Trigonal Mn3Fe2O5 from first principles

Mn3Fe2O5 was built from Mn3Co2O5 (R-3m; itself made from MnO by substitution) by replacing Co by Fe.

We optimised the atoms and lattice with plane-wave PBE in Quantum ESPRESSO, keeping the symmetry. We then ran PBE+U (VASP; U = 4 eV on Mn d, U = 4 eV on Fe d, U = 3.32 eV on Co d, U = 7 eV on Cu d) on the result. For comparison we relaxed it with the machine-learned potential MACE-MPA-0.

Computing times, on virtual CPUs of a shared server
Method | k-points | One run
PBE (Quantum ESPRESSO) | 12×12×12 | 6.9 min on 16 CPUs
PBE+U (VASP) | 12×12×12 | not given
MACE-MPA-0 | n/a | under 1 s on 1 CPU
One run is the wall time to compute the 10-atom cell from scratch, at fixed geometry with those k-points, plus any analysis of its bands, orbitals and charges, which differs between methods.

PBE often misses the gap of magnetic compounds like this one. The formation energy's elemental references include antiferromagnetic fcc Mn. The spins were started parallel, and another order may lie lower.

The crystal is trigonal (R-3m). Its primitive cell in fractional coordinates:
a, b, c = 3.096, 3.096, 12.781 Å; α, β, γ = 96.96°, 96.96°, 60°
O 0.2006 0.2006 0.6019
O 0.7994 0.7994 0.3981
O 0.4006 0.4006 0.2017
O 0 0 0
O 0.5994 0.5994 0.7983
Mn 0.5 0.5 0.5
Mn 0.7013 0.7013 0.1039
Mn 0.2987 0.2987 0.8961
Fe 0.8998 0.8998 0.6995
Fe 0.1002 0.1002 0.3005

At 0 K, MACE-MPA-0 finds no imaginary vibration in a supercell of 40 atoms.

Property | Method and value
Formation energy (eV/atom) | PBE gives −1.083
Spin moment per atom (μB) | PBE gives 2.20, PBE+U gives 2.30
Volume per atom (Å³) | PBE gives 10.50, MACE-MPA-0 gives 11.42
Bulk modulus (GPa) | MACE-MPA-0 gives 178

It has no band gap in PBE, and the states at the Fermi level are mainly Fe d and Mn d.